Crystal record: Ir2Cu2S5O (P1)

Ir2Cu2S5O was derived from CoCuO3 (C2/m) by replacing Co by Ir, then replacing 83.3% of the O by S in an ordered pattern.

How was it computed?
The geometry is from r2SCAN (VASP, 520 eV cutoff). Values from PBEsol (VASP) and the machine-learned potential SevenNet-l3i5 follow a separate relaxation.

Computing times, on virtual CPUs of a shared Intel Xeon server
Method | k-points | One run
r2SCAN (VASP) | 8×8×7 | not given
PBEsol (VASP) | 8×8×7 | not given
HSE06 (VASP) | 5×5×4 | not given
SevenNet-l3i5 | n/a | under 1 s on 1 CPU
PBEsol+DMFT (w2dynamics) | 6×6×8 | 25 min on 8 CPUs
One run is the wall time to compute the 10-atom cell from scratch, at fixed geometry with those k-points, plus any analysis of its bands, orbitals and charges, which differs between methods. DMFT's k-points and times are for primitive cells, which can have fewer atoms, and one run covers its bands and all the iterations of its loop.

The cell's proportions changed by 24% as it relaxed. The formation energy's elemental references include the S8 molecule. The density of states is a broadened average over interpolated bands, and can be 20% or more from the value at the Fermi level itself.

What does the calculation predict?
Method | Formation energy (eV/atom) | Volume per atom (Å³) | Bulk modulus (GPa) | Density of states within 0.4 eV of E_F (states/eV per atom)
r2SCAN | −0.373 | 16.18 | n/a | 0.58
PBEsol | −0.342 | 15.68 | n/a | 0.53
SevenNet-l3i5 | −0.232 | 16.71 | 76 | n/a

It has no band gap in r2SCAN, and the states at the Fermi level are mainly Ir d, S p and Cu d. Dynamical mean-field theory (PBEsol+DMFT in w2dynamics; U = 9.4 eV and J = 0.98 eV on Cu d; a static U of 8 eV on O p and 3 eV on S p) describes the paramagnet at 600 K. Such results depend on U and J, and some true Mott insulators stay metals. The paramagnet is a Fermi liquid. It has a mass enhancement of 1.0 and no large unscreened d moment.

What is known of its stability?
At 0 K, SevenNet-l3i5 finds no imaginary vibration in a supercell of 80 atoms.

Where are the atoms?
The crystal is triclinic (P1). Its primitive cell in JSON:
{"lattice_angstrom": [[2.9252, -5.1032, -0.1772], [3.0643, 5.1895, 0.1975], [-2.7432, 0.177, 5.2489]], "species": ["S", "S", "S", "S", "S", "O", "Ir", "Ir", "Cu", "Cu"], "fractional": [[0.2472, 0.2597, 0.7581], [0.7778, 0.7495, 0.2538], [0.8698, 0.5211, 0.7514], [0.4792, 0.1082, 0.2592], [0.5234, 0.8895, 0.7699], [0.1019, 0.4462, 0.2036], [0.6784, 0.3268, 0.0077], [0.3295, 0.6599, 0.0094], [0.1638, 0.1955, 0.3268], [0.8289, 0.8437, 0.6602]]}